Relaxed structures: LiO

In LiO, a fraction x of the Li atoms was replaced by Na. Every composition used one cell of 16 atoms with 8 of these sites, and the atoms and the lattice relaxed.

LiO (P42/mnm), relaxed in HSE06 (VASP):
{"group": "P4_2/mnm", "cell": {"a": 4.771, "c": 3.41}, "sites": [["Li", "4f", 0.2371, 0.2371, 0], ["O", "4g", 0.1103, 0.1103, 0.5]]}

LiO (P42/mnm), relaxed in PBEsol (VASP):
{"group": "P4_2/mnm", "cell": {"a": 4.729, "c": 3.457}, "sites": [["Li", "4f", 0.2346, 0.2346, 0], ["O", "4g", 0.1129, 0.1129, 0.5]]}

LiO (P42/mnm), relaxed in r2SCAN (VASP):
{"group": "P4_2/mnm", "cell": {"a": 4.719, "c": 3.429}, "sites": [["Li", "4f", 0.2375, 0.2375, 0], ["O", "4g", 0.1139, 0.1139, 0.5]]}

NaLi7O8 (Imm2), relaxed in PBEsol (VASP):
{"group": "Imm2", "cell": {"a": 6.604, "b": 7.136, "c": 6.948}, "sites": [["Li", "2a", 0, 0, 0.2283], ["Li", "2b", 0, 0.5, 0.2357], ["Li", "2b", 0, 0.5, 0.7628], ["Li", "8e", 0.232, 0.2447, 0.4969], ["Na", "2a", 0, 0, 0.7822], ["O", "4c", 0.1148, 0, 0.4799], ["O", "4c", 0.1151, 0.5, 0.4979], ["O", "4d", 0, 0.2537, 0.1198], ["O", "4d", 0, 0.2771, 0.9041]]}

NaLi7O8 (Imm2), relaxed in r2SCAN (VASP):
{"group": "Imm2", "cell": {"a": 6.562, "b": 7.157, "c": 6.862}, "sites": [["Li", "2a", 0, 0, 0.2304], ["Li", "2b", 0, 0.5, 0.2352], ["Li", "2b", 0, 0.5, 0.7601], ["Li", "8e", 0.2328, 0.2441, 0.4958], ["Na", "2a", 0, 0, 0.7877], ["O", "4c", 0.1163, 0, 0.4832], ["O", "4c", 0.1168, 0.5, 0.4967], ["O", "4d", 0, 0.2523, 0.1208], ["O", "4d", 0, 0.279, 0.9011]]}

NaLiO2 (Cmmm), relaxed in HSE06 (VASP):
{"group": "Cmmm", "cell": {"a": 6.65, "b": 8.187, "c": 3.671}, "sites": [["Li", "4h", 0.2376, 0.5, 0.5], ["Na", "4i", 0, 0.2351, 0], ["O", "4g", 0.1134, 0.5, 0], ["O", "4j", 0, 0.0905, 0.5]]}

NaLiO2 (Cmmm), relaxed in PBEsol (VASP):
{"group": "Cmmm", "cell": {"a": 6.616, "b": 8.159, "c": 3.701}, "sites": [["Li", "4h", 0.2356, 0.5, 0.5], ["Na", "4i", 0, 0.2339, 0], ["O", "4g", 0.1156, 0.5, 0], ["O", "4j", 0, 0.0918, 0.5]]}

NaLiO2 (Cmmm), relaxed in r2SCAN (VASP):
{"group": "Cmmm", "cell": {"a": 6.547, "b": 8.053, "c": 3.723}, "sites": [["Li", "4h", 0.2355, 0.5, 0.5], ["Na", "4i", 0, 0.2328, 0], ["O", "4g", 0.1178, 0.5, 0], ["O", "4j", 0, 0.0937, 0.5]]}

Na3LiO4 (Amm2), relaxed in PBEsol (VASP):
{"group": "Amm2", "cell": {"a": 3.997, "b": 7.803, "c": 7.104}, "sites": [["Li", "2b", 0.5, 0, 0.7332], ["Na", "2b", 0.5, 0, 0.2792], ["Na", "4d", 0, 0.222, 0.9934], ["O", "2a", 0, 0, 0.4137], ["O", "2a", 0, 0, 0.6288], ["O", "4e", 0.5, 0.0971, 0.9791]]}

Na3LiO4 (Amm2), relaxed in r2SCAN (VASP):
{"group": "Amm2", "cell": {"a": 4.076, "b": 7.562, "c": 6.911}, "sites": [["Li", "2b", 0.5, 0, 0.7301], ["Na", "2b", 0.5, 0, 0.2842], ["Na", "4d", 0, 0.2169, 0.997], ["O", "2a", 0, 0, 0.4055], ["O", "2a", 0, 0, 0.6288], ["O", "4e", 0.5, 0.1013, 0.9787]]}

NaO (P42/mnm), relaxed in HSE06 (VASP):
{"group": "P4_2/mnm", "cell": {"a": 5.422, "c": 4.146}, "sites": [["Na", "4f", 0.2193, 0.2193, 0], ["O", "4g", 0.0984, 0.0984, 0.5]]}

NaO (P42/mnm), relaxed in PBEsol (VASP):
{"group": "P4_2/mnm", "cell": {"a": 5.377, "c": 4.179}, "sites": [["Na", "4f", 0.2173, 0.2173, 0], ["O", "4g", 0.1005, 0.1005, 0.5]]}

NaO (P42/mnm), relaxed in r2SCAN (VASP) (doubtful: it relaxed to a cell whose proportions differ from the given one's by over 8%):
{"group": "P4_2/mnm", "cell": {"a": 5.148, "c": 4.284}, "sites": [["Na", "4f", 0.2084, 0.2084, 0], ["O", "4g", 0.1062, 0.1062, 0.5]]}
